Relaxed structures: Li2CdPb

In Li2CdPb, every Li atom was replaced by Na, Mg, Zn or Ag. Each began in the structure of Li2CdPb, and the atoms and the lattice relaxed within its symmetry.

Li2CdPb (F-43m), unstable to distortion according to a learned potential, relaxed in r2SCAN (VASP):
{"group": "F-43m", "cell": {"a": 6.907}, "sites": [["Cd", "4c", 0.25, 0.25, 0.25], ["Li", "4b", 0, 0, 0.5], ["Li", "4d", 0.25, 0.25, 0.75], ["Pb", "4a", 0, 0, 0]]}

Li2CdPb (F-43m), unstable to distortion according to a learned potential, relaxed in PBEsol (Quantum ESPRESSO):
{"group": "F-43m", "cell": {"a": 6.859}, "sites": [["Cd", "4c", 0.25, 0.25, 0.25], ["Li", "4b", 0, 0, 0.5], ["Li", "4d", 0.25, 0.25, 0.75], ["Pb", "4a", 0, 0, 0]]}

Li2CdPb (F-43m), unstable to distortion according to a learned potential, relaxed in PBE+D3(BJ) (VASP):
{"group": "F-43m", "cell": {"a": 6.848}, "sites": [["Cd", "4c", 0.25, 0.25, 0.25], ["Li", "4b", 0, 0, 0.5], ["Li", "4d", 0.25, 0.25, 0.75], ["Pb", "4a", 0, 0, 0]]}

Li2CdPb (F-43m), unstable to distortion according to a learned potential, relaxed in LAK (VASP):
{"group": "F-43m", "cell": {"a": 7.101}, "sites": [["Cd", "4c", 0.25, 0.25, 0.25], ["Li", "4b", 0, 0, 0.5], ["Li", "4d", 0.25, 0.25, 0.75], ["Pb", "4a", 0, 0, 0]]}

Li2CdPb (F-43m), unstable to distortion according to a learned potential, relaxed in revPBE (SIESTA):
{"group": "F-43m", "cell": {"a": 7.094}, "sites": [["Cd", "4c", 0.25, 0.25, 0.25], ["Li", "4b", 0, 0, 0.5], ["Li", "4d", 0.25, 0.25, 0.75], ["Pb", "4a", 0, 0, 0]]}

Na2CdPb (F-43m), relaxed in r2SCAN (VASP):
{"group": "F-43m", "cell": {"a": 7.366}, "sites": [["Cd", "4c", 0.25, 0.25, 0.25], ["Na", "4b", 0, 0, 0.5], ["Na", "4d", 0.25, 0.25, 0.75], ["Pb", "4a", 0, 0, 0]]}

Na2CdPb (F-43m), relaxed in PBEsol (Quantum ESPRESSO):
{"group": "F-43m", "cell": {"a": 7.333}, "sites": [["Cd", "4c", 0.25, 0.25, 0.25], ["Na", "4b", 0, 0, 0.5], ["Na", "4d", 0.25, 0.25, 0.75], ["Pb", "4a", 0, 0, 0]]}

Na2CdPb (F-43m), relaxed in PBE+D3(BJ) (VASP):
{"group": "F-43m", "cell": {"a": 7.318}, "sites": [["Cd", "4c", 0.25, 0.25, 0.25], ["Na", "4b", 0, 0, 0.5], ["Na", "4d", 0.25, 0.25, 0.75], ["Pb", "4a", 0, 0, 0]]}

Na2CdPb (F-43m), relaxed in LAK (VASP):
{"group": "F-43m", "cell": {"a": 7.541}, "sites": [["Cd", "4c", 0.25, 0.25, 0.25], ["Na", "4b", 0, 0, 0.5], ["Na", "4d", 0.25, 0.25, 0.75], ["Pb", "4a", 0, 0, 0]]}

Na2CdPb (F-43m), relaxed in revPBE (SIESTA):
{"group": "F-43m", "cell": {"a": 7.606}, "sites": [["Cd", "4c", 0.25, 0.25, 0.25], ["Na", "4b", 0, 0, 0.5], ["Na", "4d", 0.25, 0.25, 0.75], ["Pb", "4a", 0, 0, 0]]}

Mg2CdPb (F-43m), unstable to distortion according to a learned potential, relaxed in PBEsol (Quantum ESPRESSO):
{"group": "F-43m", "cell": {"a": 7.257}, "sites": [["Cd", "4c", 0.25, 0.25, 0.25], ["Mg", "4b", 0, 0, 0.5], ["Mg", "4d", 0.25, 0.25, 0.75], ["Pb", "4a", 0, 0, 0]]}

Mg2CdPb (F-43m), unstable to distortion according to a learned potential, relaxed in PBE+D3(BJ) (VASP):
{"group": "F-43m", "cell": {"a": 7.26}, "sites": [["Cd", "4c", 0.25, 0.25, 0.25], ["Mg", "4b", 0, 0, 0.5], ["Mg", "4d", 0.25, 0.25, 0.75], ["Pb", "4a", 0, 0, 0]]}

Mg2CdPb (F-43m), unstable to distortion according to a learned potential, relaxed in LAK (VASP):
{"group": "F-43m", "cell": {"a": 7.462}, "sites": [["Cd", "4c", 0.25, 0.25, 0.25], ["Mg", "4b", 0, 0, 0.5], ["Mg", "4d", 0.25, 0.25, 0.75], ["Pb", "4a", 0, 0, 0]]}

Mg2CdPb (F-43m), unstable to distortion according to a learned potential, relaxed in revPBE (SIESTA):
{"group": "F-43m", "cell": {"a": 7.457}, "sites": [["Cd", "4c", 0.25, 0.25, 0.25], ["Mg", "4b", 0, 0, 0.5], ["Mg", "4d", 0.25, 0.25, 0.75], ["Pb", "4a", 0, 0, 0]]}

Zn2CdPb (F-43m), unstable to distortion according to a learned potential, relaxed in PBEsol (Quantum ESPRESSO):
{"group": "F-43m", "cell": {"a": 6.937}, "sites": [["Cd", "4c", 0.25, 0.25, 0.25], ["Pb", "4a", 0, 0, 0], ["Zn", "4b", 0, 0, 0.5], ["Zn", "4d", 0.25, 0.25, 0.75]]}

Zn2CdPb (F-43m), unstable to distortion according to a learned potential, relaxed in PBE+D3(BJ) (VASP):
{"group": "F-43m", "cell": {"a": 6.991}, "sites": [["Cd", "4c", 0.25, 0.25, 0.25], ["Pb", "4a", 0, 0, 0], ["Zn", "4b", 0, 0, 0.5], ["Zn", "4d", 0.25, 0.25, 0.75]]}

Zn2CdPb (F-43m), unstable to distortion according to a learned potential, relaxed in LAK (VASP):
{"group": "F-43m", "cell": {"a": 7.286}, "sites": [["Cd", "4c", 0.25, 0.25, 0.25], ["Pb", "4a", 0, 0, 0], ["Zn", "4b", 0, 0, 0.5], ["Zn", "4d", 0.25, 0.25, 0.75]]}

Zn2CdPb (F-43m), unstable to distortion according to a learned potential, relaxed in revPBE (SIESTA):
{"group": "F-43m", "cell": {"a": 7.154}, "sites": [["Cd", "4c", 0.25, 0.25, 0.25], ["Pb", "4a", 0, 0, 0], ["Zn", "4b", 0, 0, 0.5], ["Zn", "4d", 0.25, 0.25, 0.75]]}

Ag2CdPb (F-43m), unstable to distortion according to a learned potential, relaxed in PBEsol (Quantum ESPRESSO):
{"group": "F-43m", "cell": {"a": 6.929}, "sites": [["Ag", "4b", 0, 0, 0.5], ["Ag", "4d", 0.25, 0.25, 0.75], ["Cd", "4c", 0.25, 0.25, 0.25], ["Pb", "4a", 0, 0, 0]]}

Ag2CdPb (F-43m), unstable to distortion according to a learned potential, relaxed in PBE+D3(BJ) (VASP):
{"group": "F-43m", "cell": {"a": 6.972}, "sites": [["Ag", "4b", 0, 0, 0.5], ["Ag", "4d", 0.25, 0.25, 0.75], ["Cd", "4c", 0.25, 0.25, 0.25], ["Pb", "4a", 0, 0, 0]]}

Ag2CdPb (F-43m), unstable to distortion according to a learned potential, relaxed in LAK (VASP):
{"group": "F-43m", "cell": {"a": 7.301}, "sites": [["Ag", "4b", 0, 0, 0.5], ["Ag", "4d", 0.25, 0.25, 0.75], ["Cd", "4c", 0.25, 0.25, 0.25], ["Pb", "4a", 0, 0, 0]]}

Ag2CdPb (F-43m), unstable to distortion according to a learned potential, relaxed in revPBE (SIESTA):
{"group": "F-43m", "cell": {"a": 7.182}, "sites": [["Ag", "4b", 0, 0, 0.5], ["Ag", "4d", 0.25, 0.25, 0.75], ["Cd", "4c", 0.25, 0.25, 0.25], ["Pb", "4a", 0, 0, 0]]}

Mg2CdPb (F-43m), held on the lattice of Li2CdPb, relaxed in r2SCAN (VASP):
{"group": "F-43m", "cell": {"a": 6.907}, "sites": [["Cd", "4c", 0.25, 0.25, 0.25], ["Mg", "4b", 0, 0, 0.5], ["Mg", "4d", 0.25, 0.25, 0.75], ["Pb", "4a", 0, 0, 0]]}

Mg2CdPb (F-43m), held on the lattice of Li2CdPb, relaxed in PBEsol (Quantum ESPRESSO):
{"group": "F-43m", "cell": {"a": 6.859}, "sites": [["Cd", "4c", 0.25, 0.25, 0.25], ["Mg", "4b", 0, 0, 0.5], ["Mg", "4d", 0.25, 0.25, 0.75], ["Pb", "4a", 0, 0, 0]]}

Mg2CdPb (F-43m), held on the lattice of Li2CdPb, relaxed in PBE+D3(BJ) (VASP):
{"group": "F-43m", "cell": {"a": 6.847}, "sites": [["Cd", "4c", 0.25, 0.25, 0.25], ["Mg", "4b", 0, 0, 0.5], ["Mg", "4d", 0.25, 0.25, 0.75], ["Pb", "4a", 0, 0, 0]]}

Mg2CdPb (F-43m), held on the lattice of Li2CdPb, relaxed in LAK (VASP):
{"group": "F-43m", "cell": {"a": 7.101}, "sites": [["Cd", "4c", 0.25, 0.25, 0.25], ["Mg", "4b", 0, 0, 0.5], ["Mg", "4d", 0.25, 0.25, 0.75], ["Pb", "4a", 0, 0, 0]]}

Mg2CdPb (F-43m), held on the lattice of Li2CdPb, relaxed in revPBE (SIESTA):
{"group": "F-43m", "cell": {"a": 7.095}, "sites": [["Cd", "4c", 0.25, 0.25, 0.25], ["Mg", "4b", 0, 0, 0.5], ["Mg", "4d", 0.25, 0.25, 0.75], ["Pb", "4a", 0, 0, 0]]}
